Relaxed structures: MoRe3S4Te4

One point defect at a time was put into MoRe3S4Te4: Mo-on-Te antisite (next to 3 Re); S-on-Re antisite; Re interstitial. The perfect cell has 48 atoms. Its lattice was held, and the atoms relaxed.

A neutral Mo-on-Te antisite (next to 3 Re) in MoRe3S4Te4 (R3m), 48-atom cell, relaxed in r2SCAN:
{"group": "R3m", "cell": {"a": 14.282, "c": 17.84}, "sites": [["Mo", "3a", 0, 0, 0.0974], ["Mo", "3a", 0, 0, 0.3356], ["Mo", "9b", 0.1685, 0.337, 0.4285], ["Re", "9b", 0.1038, 0.2076, 0.3023], ["Re", "9b", 0.129, 0.0645, 0.9687], ["Re", "18c", 0.1031, 0.4014, 0.3007], ["S", "3a", 0, 0, 0.8736], ["S", "9b", 0.0863, 0.1726, 0.0431], ["S", "9b", 0.1572, 0.0786, 0.7079], ["S", "9b", 0.1684, 0.3367, 0.2067], ["S", "18c", 0.0836, 0.4124, 0.0427], ["Te", "9b", 0.0847, 0.1695, 0.541], ["Te", "9b", 0.161, 0.0805, 0.217], ["Te", "9b", 0.167, 0.334, 0.7058], ["Te", "18c", 0.0859, 0.4156, 0.5451]]}

A neutral Mo-on-Te antisite (next to 3 Re) in MoRe3S4Te4 (R3m), 48-atom cell, relaxed in PBEsol:
{"group": "R3m", "cell": {"a": 14.125, "c": 17.597}, "sites": [["Mo", "3a", 0, 0, 0.0985], ["Mo", "3a", 0, 0, 0.3386], ["Mo", "9b", 0.1688, 0.3377, 0.4291], ["Re", "9b", 0.1032, 0.2064, 0.3027], ["Re", "9b", 0.1294, 0.0647, 0.9688], ["Re", "18c", 0.1029, 0.4017, 0.3003], ["S", "3a", 0, 0, 0.872], ["S", "9b", 0.0873, 0.1747, 0.044], ["S", "9b", 0.1546, 0.0773, 0.708], ["S", "9b", 0.168, 0.3361, 0.205], ["S", "18c", 0.084, 0.411, 0.0434], ["Te", "9b", 0.0845, 0.169, 0.5399], ["Te", "9b", 0.1625, 0.0812, 0.2164], ["Te", "9b", 0.1668, 0.3337, 0.7065], ["Te", "18c", 0.0853, 0.4163, 0.5446]]}

A neutral S-on-Re antisite in MoRe3S4Te4 (R3m), 48-atom cell, relaxed in r2SCAN:
48
Lattice="7.1411 -4.1229 5.9467 -7.1411 -4.1229 5.9467 0 -8.2458 -5.9467" pbc="T T T"
Mo 0.024 -8.26 -4.264
Te -1.735 -9.431 -2.304
Te 0.159 -6.15 -2.304
Te 1.77 -9.268 -2.184
S -1.492 -7.385 -0.86
Re 0.027 -10.8 -0.584
Re 2.226 -6.992 -0.584
S -5.279 -11.286 0.717
S -1.844 -11.295 0.734
S -3.597 -8.149 0.699
S -1.882 -5.179 0.699
S 1.719 -5.125 0.734
S -0.007 -2.154 0.717
S 1.864 -11.329 0.765
S 5.299 -11.305 0.755
Te 0.165 -8.341 0.767
S 3.602 -8.318 0.765
Mo -0.008 -12.372 1.711
Mo 3.569 -6.176 1.711
Mo -3.713 -6.102 1.742
S -3.543 -10.286 3.664
Te -0.032 -10.329 3.745
Te -1.867 -7.168 3.728
Te 1.788 -7.177 3.745
S -0.005 -4.158 3.664
Te -1.765 -13.37 3.77
Te 1.735 -13.328 3.801
Te -5.359 -7.2 3.785
Te 5.269 -7.207 3.801
Te 3.555 -4.155 3.77
Te -3.585 -4.127 3.785
S 3.566 -10.304 3.891
Re -0.007 -14.884 5.368
Re -2.187 -11.091 5.377
Re 2.04 -11.019 5.434
Re -3.573 -8.695 5.367
Re 3.422 -8.626 5.434
Re -5.77 -4.914 5.365
Re -1.397 -4.927 5.367
Re 1.37 -4.929 5.377
Re 5.745 -4.921 5.368
Te -0.046 -12.381 6.649
Te -3.583 -6.177 6.626
Te 3.558 -6.139 6.649
S -1.73 -9.22 6.698
S 1.574 -9.155 6.746
S -0.021 -6.261 6.698
S -0.018 -8.236 9.619

A neutral S-on-Re antisite in MoRe3S4Te4 (R3m), 48-atom cell, relaxed in PBEsol:
48
Lattice="7.0625 -4.0775 5.8657 -7.0625 -4.0775 5.8657 0 -8.155 -5.8657" pbc="T T T"
Mo 0.014 -8.163 -4.19
Te -1.738 -9.337 -2.289
Te 0.155 -6.059 -2.289
Te 1.743 -9.161 -2.158
S -1.521 -7.277 -0.823
Re 0.018 -10.669 -0.574
Re 2.186 -6.913 -0.574
S -3.484 -8.057 0.647
S -1.827 -5.187 0.647
S -1.85 -11.16 0.741
S -5.204 -11.147 0.722
S 1.677 -5.051 0.741
S -0.011 -2.152 0.722
S 1.86 -11.189 0.765
S 5.214 -11.165 0.753
Te 0.166 -8.251 0.798
S 3.557 -8.249 0.765
Mo -0.008 -12.235 1.7
Mo 3.53 -6.108 1.7
Mo -3.675 -6.033 1.73
S -3.51 -10.171 3.586
S -0.009 -4.107 3.586
Te -1.757 -13.225 3.712
Te 1.728 -13.186 3.741
Te -0.029 -10.202 3.682
Te -5.31 -7.129 3.724
Te -1.84 -7.093 3.666
Te 1.758 -7.107 3.682
Te 5.221 -7.136 3.741
Te -3.543 -4.07 3.724
Te 3.513 -4.099 3.712
S 3.589 -10.227 3.838
Re -0.009 -14.713 5.292
Re -2.159 -10.97 5.303
Re -3.534 -8.592 5.295
Re -5.703 -4.863 5.291
Re -1.389 -4.876 5.295
Re 1.359 -4.878 5.303
Re 5.675 -4.868 5.292
Re 2.015 -10.903 5.356
Re 3.387 -8.526 5.356
Te -0.04 -12.246 6.578
S -1.688 -9.105 6.62
S -0.021 -6.218 6.62
Te -3.547 -6.107 6.554
Te 3.523 -6.074 6.578
S 1.534 -9.04 6.662
S -0.017 -8.145 9.455

A neutral Re interstitial in MoRe3S4Te4 (R3m), 48-atom cell, relaxed in r2SCAN:
49
Lattice="7.1411 -4.1229 5.9467 -7.1411 -4.1229 5.9467 0 -8.2458 -5.9467" pbc="T T T"
Mo -0.001 -8.263 -4.231
Te -1.783 -9.252 -2.176
Te -0.015 -6.175 -2.188
Te 1.547 -9.115 -2.106
Re 0.005 -10.758 -0.593
Re -2.166 -6.974 -0.568
Re 2.182 -6.956 -0.56
S -1.83 -11.304 0.746
S 1.871 -11.289 0.708
S 5.309 -11.298 0.729
S 3.582 -8.307 0.729
Te -0.011 -8.232 0.717
S -5.264 -11.349 0.773
S -3.55 -8.311 0.758
S -1.699 -5.104 0.754
S 1.704 -5.094 0.756
S 0.011 -2.161 0.756
Mo 0.043 -12.344 1.686
Mo -3.548 -6.171 1.715
Mo 3.555 -6.177 1.716
Te -2.867 -14.024 3.27
S -3.56 -10.307 3.691
S 3.587 -10.298 3.684
Te -5.335 -7.203 3.722
Te -1.79 -7.206 3.738
Te -3.565 -4.131 3.738
S 0.014 -4.115 3.654
Te 1.786 -13.376 3.771
Te 0.021 -10.319 3.771
Te 1.808 -7.225 3.77
Te 5.356 -7.233 3.759
Te 3.592 -4.41 3.84
Re -0.942 -12.912 4.095
Re -1.364 -4.91 5.349
Re 0.049 -14.924 5.407
Re 2.21 -11.093 5.385
Re -2.189 -11.048 5.407
Re -3.588 -8.686 5.367
Re 3.589 -8.696 5.379
Re -5.746 -4.949 5.367
Re 1.398 -4.924 5.354
Re 5.778 -4.94 5.387
Te -3.558 -6.177 6.382
Te 0.03 -12.352 6.648
S -1.749 -9.192 6.719
S 1.739 -9.227 6.704
S 0.007 -6.24 6.693
Te 3.577 -6.201 6.664
S 0.005 -8.236 9.638

A neutral Re interstitial in MoRe3S4Te4 (R3m), 48-atom cell, relaxed in PBEsol:
49
Lattice="7.0625 -4.0775 5.8657 -7.0625 -4.0775 5.8657 0 -8.155 -5.8657" pbc="T T T"
Mo -0.006 -8.175 -4.158
Te -1.777 -9.156 -2.155
Te -0.016 -6.101 -2.168
Te 1.534 -9.029 -2.085
Re -0.002 -10.636 -0.584
Re -2.137 -6.9 -0.561
Re 2.153 -6.889 -0.553
S -1.838 -11.171 0.747
S 1.871 -11.152 0.704
S 5.227 -11.157 0.732
S 3.545 -8.244 0.732
Te -0.014 -8.145 0.724
S -5.182 -11.223 0.781
S -3.512 -8.246 0.758
S -1.658 -5.035 0.755
S 1.659 -5.031 0.754
S 0.004 -2.164 0.754
Mo 0.041 -12.209 1.673
Mo -3.51 -6.104 1.702
Mo 3.511 -6.112 1.707
Te -2.807 -13.853 3.199
S -3.517 -10.206 3.61
S 3.549 -10.183 3.602
S 0.011 -4.071 3.572
Te 1.806 -13.24 3.709
Te 0.031 -10.165 3.709
Te 1.776 -7.155 3.711
Te 5.303 -7.157 3.698
Te -5.292 -7.133 3.655
Te -1.763 -7.137 3.672
Te -3.532 -4.075 3.672
Te 3.541 -4.351 3.781
Re -0.89 -12.746 4.056
Re 0.055 -14.751 5.339
Re 2.179 -10.974 5.309
Re -2.153 -10.926 5.339
Re -3.553 -8.59 5.287
Re 3.549 -8.595 5.304
Re -5.684 -4.898 5.287
Re -1.358 -4.862 5.272
Re 1.382 -4.877 5.281
Re 5.704 -4.885 5.312
Te -3.527 -6.114 6.284
Te 0.042 -12.208 6.607
S -1.716 -9.07 6.647
S 1.697 -9.112 6.624
S 0 -6.2 6.613
Te 3.533 -6.133 6.589
S -0.003 -8.136 9.476
